Relaxed structures: Ga

In pure Ga, one Ga atom in 32 was replaced by Al, Si or Cd. All runs used one cell of 32 atoms, in which the atoms and the lattice relaxed.

Cd substituting for Ga in Ga (Cmce), 1 in 32, relaxed in PBEsol (GPAW) (doubtful: the k-mesh, or the interpolation on it, may be too coarse):
32
Lattice="0 -0.0102 -9.1757 -8.8086 0 0 -4.4043 7.7399 -4.5793" pbc="T T T"
Ga -6.606 6.53 -11.82
Cd -11.011 6.581 -11.831
Ga -8.793 5.047 -11.117
Ga -4.42 5.047 -11.117
Ga -8.807 1.181 -9.512
Ga -4.406 1.181 -9.512
Ga -11.011 5.03 -9.498
Ga -6.606 5.051 -9.54
Ga -8.818 6.534 -8.852
Ga -4.395 6.534 -8.852
Ga -2.202 2.639 -8.796
Ga -6.606 2.659 -8.8
Ga -6.606 6.533 -7.259
Ga -8.815 2.669 -7.227
Ga -4.398 2.669 -7.227
Ga -11.011 6.539 -7.233
Ga -8.806 5.075 -6.555
Ga -4.407 5.075 -6.555
Ga -2.202 1.185 -6.503
Ga -6.606 1.275 -6.472
Ga -11.011 5.052 -4.971
Ga -6.606 5.075 -4.951
Ga -8.802 1.214 -4.926
Ga -4.411 1.214 -4.926
Ga -8.783 6.516 -4.261
Ga -4.43 6.516 -4.261
Ga -6.606 2.694 -4.192
Ga -2.202 2.665 -4.221
Ga -8.813 2.655 -2.621
Ga -4.4 2.655 -2.621
Ga -6.606 1.196 -1.926
Ga -2.202 1.189 -1.924
